Relaxed structures: AsS2

In AsS2, a fraction x of the As atoms was replaced by P. Every composition used one cell of 9 atoms with 3 of these sites, and the atoms and the lattice relaxed.

AsS2 (P-3m1), relaxed in r2SCAN+D3(BJ) (VASP):
{"group": "P-3m1", "cell": {"a": 3.43, "c": 5.842}, "sites": [["As", "1a", 0, 0, 0], ["S", "2d", "1/3", "2/3", 0.2486]]}

AsS2 (P-3m1), relaxed in rev-vdW-DF2 (VASP):
{"group": "P-3m1", "cell": {"a": 3.463, "c": 5.767}, "sites": [["As", "1a", 0, 0, 0], ["S", "2d", "1/3", "2/3", 0.2567]]}

AsS2 (P-3m1), relaxed in PBEsol+D3(BJ) (GPAW):
{"group": "P-3m1", "cell": {"a": 3.391, "c": 5.469}, "sites": [["As", "1a", 0, 0, 0], ["S", "2d", "1/3", "2/3", 0.2679]]}

AsS2 (P-3m1), relaxed in vdW-DF3-opt1 (Quantum ESPRESSO):
{"group": "P-3m1", "cell": {"a": 3.455, "c": 5.714}, "sites": [["As", "1a", 0, 0, 0], ["S", "2d", "1/3", "2/3", 0.2587]]}

AsS2 (P-3m1), relaxed in r2SCAN+rVV10 (VASP):
{"group": "P-3m1", "cell": {"a": 3.437, "c": 5.875}, "sites": [["As", "1a", 0, 0, 0], ["S", "2d", "1/3", "2/3", 0.2478]]}

As2PS6 (P-31m), relaxed in rev-vdW-DF2 (VASP):
{"group": "P-31m", "cell": {"a": 5.954, "c": 5.959}, "sites": [["As", "2c", "1/3", "2/3", 0], ["P", "1a", 0, 0, 0], ["S", "6k", 0, 0.299, 0.2364]]}

As2PS6 (P-31m), relaxed in PBEsol+D3(BJ) (GPAW):
{"group": "P-31m", "cell": {"a": 5.811, "c": 5.642}, "sites": [["As", "2c", "1/3", "2/3", 0], ["P", "1a", 0, 0, 0], ["S", "6k", 0, 0.3029, 0.2489]]}

As2PS6 (P-31m), relaxed in vdW-DF3-opt1 (Quantum ESPRESSO):
{"group": "P-31m", "cell": {"a": 5.94, "c": 5.941}, "sites": [["As", "2c", "1/3", "2/3", 0], ["P", "1a", 0, 0, 0], ["S", "6k", 0, 0.2987, 0.2365]]}

As2PS6 (P-31m), relaxed in r2SCAN+rVV10 (VASP):
{"group": "P-31m", "cell": {"a": 5.929, "c": 6.005}, "sites": [["As", "2c", "1/3", "2/3", 0], ["P", "1a", 0, 0, 0], ["S", "6k", 0, 0.2988, 0.2306]]}

AsP2S6 (P-31m), relaxed in rev-vdW-DF2 (VASP):
{"group": "P-31m", "cell": {"a": 5.806, "c": 5.883}, "sites": [["As", "1a", 0, 0, 0], ["P", "2c", "1/3", "2/3", 0], ["S", "6k", 0, 0.3617, 0.2377]]}

AsP2S6 (P-31m), relaxed in PBEsol+D3(BJ) (GPAW):
{"group": "P-31m", "cell": {"a": 5.691, "c": 5.547}, "sites": [["As", "1a", 0, 0, 0], ["P", "2c", "1/3", "2/3", 0], ["S", "6k", 0, 0.3586, 0.249]]}

AsP2S6 (P-31m), relaxed in vdW-DF3-opt1 (Quantum ESPRESSO):
{"group": "P-31m", "cell": {"a": 5.793, "c": 5.861}, "sites": [["As", "1a", 0, 0, 0], ["P", "2c", "1/3", "2/3", 0], ["S", "6k", 0, 0.362, 0.238]]}

AsP2S6 (P-31m), relaxed in r2SCAN+rVV10 (VASP):
{"group": "P-31m", "cell": {"a": 5.78, "c": 5.922}, "sites": [["As", "1a", 0, 0, 0], ["P", "2c", "1/3", "2/3", 0], ["S", "6k", 0, 0.362, 0.2325]]}

PS2 (P-3m1), relaxed in r2SCAN+D3(BJ) (VASP):
{"group": "P-3m1", "cell": {"a": 3.261, "c": 5.781}, "sites": [["P", "1a", 0, 0, 0], ["S", "2d", "1/3", "2/3", 0.7668]]}

PS2 (P-3m1), relaxed in rev-vdW-DF2 (VASP):
{"group": "P-3m1", "cell": {"a": 3.286, "c": 5.754}, "sites": [["P", "1a", 0, 0, 0], ["S", "2d", "1/3", "2/3", 0.7608]]}

PS2 (P-3m1), relaxed in PBEsol+D3(BJ) (GPAW):
{"group": "P-3m1", "cell": {"a": 3.223, "c": 5.44}, "sites": [["P", "1a", 0, 0, 0], ["S", "2d", "1/3", "2/3", 0.7509]]}

PS2 (P-3m1), relaxed in vdW-DF3-opt1 (Quantum ESPRESSO):
{"group": "P-3m1", "cell": {"a": 3.279, "c": 5.725}, "sites": [["P", "1a", 0, 0, 0], ["S", "2d", "1/3", "2/3", 0.7603]]}

PS2 (P-3m1), relaxed in r2SCAN+rVV10 (VASP):
{"group": "P-3m1", "cell": {"a": 3.27, "c": 5.827}, "sites": [["P", "1a", 0, 0, 0], ["S", "2d", "1/3", "2/3", 0.2321]]}
